Relaxed structures: TiCu2

In TiCu2, one Ti atom in 8 was replaced by V or Ta. All runs used one cell of 24 atoms, in which the atoms and the lattice relaxed.

TiCu2 (Fd-3m), spin-polarized, relaxed in PBEsol:
{"group": "Fd-3m", "origin": 2, "cell": {"a": 6.82}, "sites": [["Cu", "16d", 0, 0, 0.5], ["Ti", "8a", 0.125, 0.125, 0.125]]}

TiCu2 (Fd-3m), spin-polarized, relaxed in HSE06:
{"group": "Fd-3m", "origin": 2, "cell": {"a": 6.944}, "sites": [["Cu", "16d", 0, 0, 0.5], ["Ti", "8a", 0.125, 0.125, 0.125]]}

V substituting for Ti in TiCu2 (Fd-3m), 1 in 8, spin-polarized, relaxed in r2SCAN:
{"group": "P-43m", "cell": {"a": 6.848}, "sites": [["Cu", "4e", 0.375, 0.375, 0.625], ["Cu", "12i", 0.1249, 0.1249, 0.6253], ["Ti", "3c", 0, 0.5, 0.5], ["Ti", "4e", 0.2466, 0.2466, 0.2466], ["V", "1a", 0, 0, 0]]}

V substituting for Ti in TiCu2 (Fd-3m), 1 in 8, spin-polarized, relaxed in PBEsol:
{"group": "P-43m", "cell": {"a": 6.803}, "sites": [["Cu", "4e", 0.3751, 0.3751, 0.6249], ["Cu", "12i", 0.125, 0.125, 0.6251], ["Ti", "3c", 0, 0.5, 0.5], ["Ti", "4e", 0.2444, 0.2444, 0.2444], ["V", "1a", 0, 0, 0]]}

V substituting for Ti in TiCu2 (Fd-3m), 1 in 8, spin-polarized, relaxed in HSE06 (doubtful):
{"group": "P-43m", "cell": {"a": 6.929}, "sites": [["Cu", "4e", 0.3749, 0.3749, 0.6251], ["Cu", "12i", 0.1247, 0.1247, 0.6256], ["Ti", "3c", 0, 0.5, 0.5], ["Ti", "4e", 0.2492, 0.2492, 0.2492], ["V", "1a", 0, 0, 0]]}

Ta substituting for Ti in TiCu2 (Fd-3m), 1 in 8, spin-polarized, relaxed in r2SCAN:
{"group": "P-43m", "cell": {"a": 6.867}, "sites": [["Cu", "4e", 0.3749, 0.3749, 0.6251], ["Cu", "12i", 0.1244, 0.1244, 0.6258], ["Ta", "1a", 0, 0, 0], ["Ti", "3c", 0, 0.5, 0.5], ["Ti", "4e", 0.249, 0.249, 0.249]]}

Ta substituting for Ti in TiCu2 (Fd-3m), 1 in 8, spin-polarized, relaxed in PBEsol:
{"group": "P-43m", "cell": {"a": 6.822}, "sites": [["Cu", "4e", 0.375, 0.375, 0.625], ["Cu", "12i", 0.1247, 0.1247, 0.6253], ["Ta", "1a", 0, 0, 0], ["Ti", "3c", 0, 0.5, 0.5], ["Ti", "4e", 0.2487, 0.2487, 0.2487]]}

Ta substituting for Ti in TiCu2 (Fd-3m), 1 in 8, spin-polarized, relaxed in HSE06:
{"group": "P-43m", "cell": {"a": 6.935}, "sites": [["Cu", "4e", 0.3747, 0.3747, 0.6253], ["Cu", "12i", 0.124, 0.124, 0.6265], ["Ta", "1a", 0, 0, 0], ["Ti", "3c", 0, 0.5, 0.5], ["Ti", "4e", 0.2496, 0.2496, 0.2496]]}
